CaNiAuSi2 (I-4m2)

CaNiAuSi2 was modelled from CaNiCuSi2 (I-4m2) by replacing Cu by Au.

How was it computed?
The geometry is from r2SCAN (our DFT code, 500 eV cutoff) under symmetry constraints. Values from the hybrid HSE06 (our DFT code), PBEsol (our DFT code) and the machine-learned potential PET-OMat-S follow a separate relaxation.

Computing times, on virtual CPUs of a shared AMD EPYC server
Method | k-points | One run
r2SCAN (our DFT code) | 10×10×10 | 62 s on 1 CPU
r2SCAN (VASP) | 10×10×10 | not given
PBEsol (our DFT code) | 10×10×10 | 44 s on 1 CPU
MS-B86bl (VASP) | 10×10×10 | not given
MS2 (VASP) | 10×10×10 | not given
HSE06 (our DFT code) | 8×8×8 | 51 s on 4 CPUs
HSE12s (our DFT code) | 8×8×8 | 57 s on 4 CPUs
PET-OMat-S | n/a | under 1 s on 1 CPU
One run is the wall time to compute the 5-atom cell from scratch, at fixed geometry with those k-points, plus any analysis of its bands, orbitals and charges, which differs between methods.

The properties listed below are for a state with no moment on Ni. HSE06 tends to make a metal's bands too wide and its moments too large, so a GGA is often nearer to measurement. The density of states is a broadened average over interpolated bands, and can be 20% or more from the value at the Fermi level itself.

Where are the atoms?
The crystal is tetragonal (I-4m2). Its primitive cell in JSON:
{"lattice_angstrom": [[-4.1361, 0.0, 0.0], [0.0, 4.1361, 0.0], [2.068, -2.068, -4.9548]], "species": ["Si", "Si", "Ca", "Ni", "Au"], "fractional": [[0.6198, 0.6198, 0.2396], [0.3802, 0.3802, 0.7604], [0.0, 0.0, 0.0], [0.25, 0.75, 0.5], [0.75, 0.25, 0.5]]}

What does the calculation predict?
Property | Method and value
Formation energy (eV/atom) | r2SCAN gives −0.533, HSE06 gives −0.485, PBEsol gives −0.575, PET-OMat-S gives −0.527
Volume per atom (Å³) | r2SCAN gives 16.95, HSE06 gives 17.03, PBEsol gives 16.67, PET-OMat-S gives 17.23
Bulk modulus (GPa) | HSE06 gives 109, PBEsol gives 113, PET-OMat-S gives 102
Density of states at E_F (states/eV per atom) | r2SCAN gives 0.50, HSE06 gives 0.37, PBEsol gives 0.53
Shear modulus (GPa) | HSE06 gives 48, PBEsol gives 48, PET-OMat-S gives 43
Debye temperature from elasticity (K) | HSE06 gives 343, PBEsol gives 341, PET-OMat-S gives 323

It has no band gap in r2SCAN. It has none in HSE06 or HSE12s either.

What is known of its stability?
At 0 K, r2SCAN finds no imaginary vibration at the zone centre.